Computed properties of YTaSe6 (Pm)

YTaSe6 was modelled from YTaS6 (Pm; itself made from TiS3 by substitution) by replacing S by Se.

VASP relaxed the cell in r2SCAN+D3(BJ), with PBE PAW potentials (Se, Y_sv, Ta_pv), a 450 eV cutoff, Gaussian smearing of 0.1 eV. A copy was also relaxed with PBE+D3(BJ) (VASP).

Computing times, on virtual CPUs of a shared server
Method | k-points | One run
r2SCAN+D3(BJ) (VASP) | 8×11×4 | not given
r2SCAN+D3(BJ) (GPAW) | 8×11×4 | 4.4 min on 8 CPUs
PBE+D3(BJ) (VASP) | 8×11×4 | not given
r2SCAN (VASP) | 8×11×4 | not given
One run is the wall time to compute the 8-atom cell from scratch, at fixed geometry with those k-points, plus any analysis of its bands, orbitals and charges, which differs between methods.

The density of states is a broadened average over interpolated bands, and can be 20% or more from the value at the Fermi level itself.

The crystal is monoclinic, Pm (No. 6), with a = 5.334 Å, b = 3.677 Å, c = 9.644 Å, β = 96.2°. Its sites are Se 1b (0.909, 1/2, 0.174), 1a (0.125, 0, 0.866), 1a (0.228, 0, 0.430), 1b (0.748, 1/2, 0.530), 1a (0.559, 0, 0.836), 1b (0.448, 1/2, 0.176); Y 1b (0.273, 1/2, 0.657); Ta 1a (0.710, 0, 0.330).

Property | r2SCAN+D3(BJ) | PBE+D3(BJ)
Formation energy (eV/atom) | −1.001 | −0.875
Volume per atom (Å³) | 23.50 | 22.81
Density of states within 0.4 eV of E_F (states/eV per atom) | 0.24 | 0.27

It has no band gap in r2SCAN+D3(BJ), and the states at the Fermi level are mainly Se p.